Tetragonal Ca2Co3As4 from first principles

The starting structure is that of Ca2Pd3Sb4 (I4/mmm), with Pd replaced by Co, and Sb replaced by As.

VASP relaxed the atoms and the lattice in PBE, with PBE PAW potentials (Ca_pv, Co, As), a 520 eV cutoff, Gaussian smearing of 0.1 eV and 7×7×7 k-points along the computed cell's own vectors. The spins are collinear and spin–orbit coupling is left out, so no moment has an orbital part. An atom's moment is the part within a sphere round it, so the atoms' moments needn't add up to the cell's. In a test, a search of spin orders like the one below ended with antiparallel spins for three in four known antiferromagnets, and with parallel ones for seven in eight ferromagnets.

Computing times, on virtual CPUs of a shared Intel Xeon server
Method | k-points | Work | Runs | Total CPU time
PBE (VASP) | 7×7×7 | 1 cell of 18 atoms, relaxed | 7 | 13 h
A total includes any relaxation, mostly from another method's geometry, and further runs for band edges, spin states, other properties or references, whose cells and meshes can differ.

The PBE formation energy is against the pure elements, each relaxed by the same method, and has no fitted corrections. In a test on known compounds, such values lay typically 0.05 eV per atom from measured enthalpies, and over 0.18 in one case of ten. It doesn't show whether the crystal is stable against other compounds.

The crystal is tetragonal (I4/mmm). Its 18-atom cell in extended XYZ format, in Å:
18
Lattice="0 -3.9848 0 -3.9848 0 0 1.9924 -1.9924 -19.7706" pbc="T T T"
Ca 0 -3.985 -7.409
Ca -1.992 -1.992 -12.362
Ca 0 -3.985 -2.494
Ca -1.992 -1.992 -17.277
Co 0 -3.985 -13.558
Co -1.992 -3.985 -9.885
Co 0 -1.992 -9.885
Co -1.992 -1.992 -6.212
Co 0 -1.992 0
Co -1.992 0 0
As -1.992 -3.985 -14.817
As 0 -3.985 -11.213
As -1.992 -3.985 -4.953
As 0 -3.985 -18.386
As 0 -1.992 -4.953
As -1.992 -1.992 -1.385
As 0 -1.992 -14.817
As -1.992 -1.992 -8.557

Spin moments in μB, in the same order of atoms:
PBE: 0.00 0.00 0.00 0.00 0.00 0.00 0.00 0.00 0.20 −0.21 0.00 0.00 0.00 0.00 0.00 0.00 0.00 0.00

Net spin moment of the 18-atom cell: PBE gives 0.00 μB
Formation energy: PBE gives −0.577 eV/atom
Volume: PBE gives 17.44 Å³ per atom

In PBE the state given has antiparallel spins that cancel, and no gap or one of under 0.1 eV. Its spins started with sizes of 2.5 μB on some of the Co. The crystal was first relaxed from a start with parallel spins, and one other pattern of signs was then tried at that geometry. That lay 9 meV per atom of Co below the first state, so it was relaxed in its turn and is the one given. The first had parallel spins, with a net moment of 2.19 μB for this cell. So small a difference leaves the true order open. The relaxation kept the symmetry of the atoms and their starting spins. Any distortions of under 0.02 Å were then averaged out.